La4Sb2F4BrCl (Pmm2)

La4Sb2F4BrCl was built from La2AsF2Cl (P4mm; itself made from LaSF by substitution) by replacing As by Sb, then making a 1 + 1 superlattice of Cl and Br (100) planes (on the ordered crystal's own axes).

PBE: plane-wave DFT (our DFT code), gave the structure
PBE0: hybrid DFT (VASP), at the PBE geometry
SevenNet-0: machine-learned potential, relaxed for itself

Computing times, on virtual CPUs of a shared Intel Xeon (Granite Rapids) server
Method | k-points | One run
PBE (our DFT code) | 5×3×3 | 91 s on 1 CPU
PBE0 (VASP) | 3×2×2 | not given
SevenNet-0 | n/a | under 1 s on 1 CPU
One run is the wall time to compute the 12-atom cell from scratch, at fixed geometry with those k-points, plus any analysis of its bands, orbitals and charges, which differs between methods.

The formation energy's elemental references include the Br2 molecule.

Property | Method and value
Band gap (eV) | PBE gives 0.19, PBE0 gives 1.30
Formation energy (eV/atom) | PBE gives −2.638, SevenNet-0 gives −2.651
Volume per atom (Å³) | PBE gives 22.95, SevenNet-0 gives 23.00
Bulk modulus (GPa) | PBE gives 57
Shear modulus (GPa) | PBE gives 12

The PBE gap is so narrow that the bands may be crossed or inverted. PBE in the program GPAW has no result, as it didn't converge within the allowed steps. r2SCAN in the program GPAW has no result, as it didn't converge within the allowed steps.

At 0 K, PBE finds no imaginary vibration at the zone centre, though SevenNet-0 finds it unstable against strain.

The crystal is orthorhombic (Pmm2). Its primitive cell in extended XYZ format, in Å:
12
Lattice="4.3703 0 0 0 7.2069 0 0 0 8.7434" pbc="T T T"
F 0 6.995 2.186
F 0 6.975 6.558
F 2.185 6.984 8.719
F 2.185 6.984 4.396
Br 2.185 4.769 2.186
Cl 2.185 4.816 6.558
Sb 0 2.584 0.009
Sb 0 2.584 4.363
La 0 5.835 8.714
La 0 5.835 4.401
La 2.185 1.589 2.186
La 2.185 1.706 6.558